HfWSiGe (Pmmm)

This crystal was modelled from HfTiSiGe (Pmm2; itself made from TiSi by substitution) by replacing Ti by W.

Method
We optimised the atoms and lattice with plane-wave PBE, keeping the symmetry. For comparison we relaxed it with the machine-learned potential MACE-MPA-0 and r2SCAN.

Computing times, on virtual CPUs of a shared Intel Xeon (Granite Rapids) server
Method | k-points | One run
PBE | 9×5×8 | 92 s on 1 CPU
r2SCAN | 9×5×8 | 2.5 min on 1 CPU
MACE-MPA-0 | n/a | under 1 s on 1 CPU
One run is the wall time to compute the 8-atom cell from scratch, at fixed geometry with those k-points, plus any analysis of its bands, orbitals and charges, which differs between methods.

A machine-learned potential finds that this structure, once disturbed, distorts and gains at least 91 meV per atom. The density of states is a broadened average over interpolated bands, and can be 20% or more from the value at the Fermi level itself.

Structure
The crystal is orthorhombic (Pmmm). Its 8-atom cell in extended XYZ format, in Å:
8
Lattice="3.4303 0 0 0 8.1455 0 0 0 4.7492" pbc="T T T"
Si 0 6.109 2.616
Si 0 2.036 2.616
W 1.715 4.073 2.616
W 1.715 0 2.616
Ge 1.715 2.036 0.241
Ge 1.715 6.109 0.241
Hf 0 4.073 0.241
Hf 0 0 0.241

Properties
Property | PBE | MACE-MPA-0 | r2SCAN
Formation energy (eV/atom) | −0.057 | −0.058 | −0.028
Volume per atom (Å³) | 16.59 | 16.42 | 16.27
Bulk modulus (GPa) | 159 | 183 | n/a
Density of states within 0.4 eV of E_F (states/eV per atom) | 0.53 | n/a | 0.48
Shear modulus (GPa) | 70 | 60 | n/a
Debye temperature from elasticity (K) | 321 | 297 | n/a

It has no band gap in PBE.

Stability
At 0 K, PBE finds it unstable, with imaginary vibration at the zone centre (down to 87i cm⁻¹).